Relaxed structures: Au2Bi

The amount of Cd in Au2Bi was varied, by putting it in place of one Au atom in cells of 24 and 6 atoms. In each cell the atoms and the lattice relaxed.

Au2Bi (Fd-3m), relaxed in revPBE (GPAW):
{"group": "Fd-3m", "origin": 2, "cell": {"a": 8.152}, "sites": [["Au", "16c", 0, 0, 0], ["Bi", "8b", 0.125, 0.125, 0.625]]}

Au2Bi (Fd-3m), relaxed in LAK (VASP):
{"group": "Fd-3m", "origin": 2, "cell": {"a": 8.272}, "sites": [["Au", "16c", 0, 0, 0], ["Bi", "8b", 0.125, 0.125, 0.625]]}

Au2Bi (Fd-3m), relaxed in AM05 (SIESTA):
{"group": "Fd-3m", "origin": 2, "cell": {"a": 7.943}, "sites": [["Au", "16c", 0, 0, 0], ["Bi", "8b", 0.125, 0.125, 0.625]]}

Cd substituting for Au in Au2Bi (Fd-3m), 6.25% Cd, relaxed in r2SCAN (VASP):
{"group": "R-3m", "cell": {"a": 11.378, "c": 13.965}, "sites": [["Au", "9d", 0, 0.5, 0.5], ["Au", "18f", 0, 0.2529, 0], ["Au", "18h", 0.083, 0.1659, 0.6652], ["Bi", "6c", 0, 0, 0.1197], ["Bi", "18h", 0.0116, 0.5058, 0.873], ["Cd", "3b", 0, 0, 0.5]]}

Cd substituting for Au in Au2Bi (Fd-3m), 6.25% Cd, relaxed in PBEsol (VASP):
{"group": "R-3m", "cell": {"a": 11.256, "c": 13.795}, "sites": [["Au", "9d", 0, 0.5, 0.5], ["Au", "18f", 0, 0.2513, 0], ["Au", "18h", 0.0832, 0.1664, 0.6658], ["Bi", "6c", 0, 0, 0.1224], ["Bi", "18h", 0.008, 0.504, 0.8743], ["Cd", "3b", 0, 0, 0.5]]}

Cd substituting for Au in Au2Bi (Fd-3m), 6.25% Cd, relaxed in AM05 (SIESTA):
{"group": "R-3m", "cell": {"a": 11.267, "c": 13.756}, "sites": [["Au", "9d", 0, 0.5, 0.5], ["Au", "18f", 0, 0.2508, 0], ["Au", "18h", 0.0833, 0.1667, 0.6654], ["Bi", "6c", 0, 0, 0.1235], ["Bi", "18h", 0.0072, 0.5036, 0.8745], ["Cd", "3b", 0, 0, 0.5]]}

Cd substituting for Au in Au2Bi (Fd-3m), 25% Cd, relaxed in r2SCAN (VASP) (doubtful):
{"group": "R-3m", "cell": {"a": 5.69, "c": 14.321}, "sites": [["Au", "9d", 0, 0.5, 0.5], ["Bi", "6c", 0, 0, 0.3832], ["Cd", "3a", 0, 0, 0]]}

Cd substituting for Au in Au2Bi (Fd-3m), 25% Cd, relaxed in PBEsol (VASP):
{"group": "R-3m", "cell": {"a": 5.658, "c": 13.949}, "sites": [["Au", "9d", 0, 0.5, 0.5], ["Bi", "6c", 0, 0, 0.3771], ["Cd", "3a", 0, 0, 0]]}

Cd substituting for Au in Au2Bi (Fd-3m), 25% Cd, relaxed in revPBE (GPAW):
{"group": "R-3m", "cell": {"a": 5.846, "c": 14.124}, "sites": [["Au", "9e", 0, 0.5, 0], ["Bi", "6c", 0, 0, 0.1307], ["Cd", "3b", 0, 0, 0.5]]}

Cd substituting for Au in Au2Bi (Fd-3m), 25% Cd, relaxed in LAK (VASP):
{"group": "R-3m", "cell": {"a": 5.87, "c": 14.818}, "sites": [["Au", "9d", 0, 0.5, 0.5], ["Bi", "6c", 0, 0, 0.3891], ["Cd", "3a", 0, 0, 0]]}

Cd substituting for Au in Au2Bi (Fd-3m), 25% Cd, relaxed in AM05 (SIESTA):
{"group": "R-3m", "cell": {"a": 5.701, "c": 13.686}, "sites": [["Au", "9e", 0, 0.5, 0], ["Bi", "6c", 0, 0, 0.1264], ["Cd", "3b", 0, 0, 0.5]]}
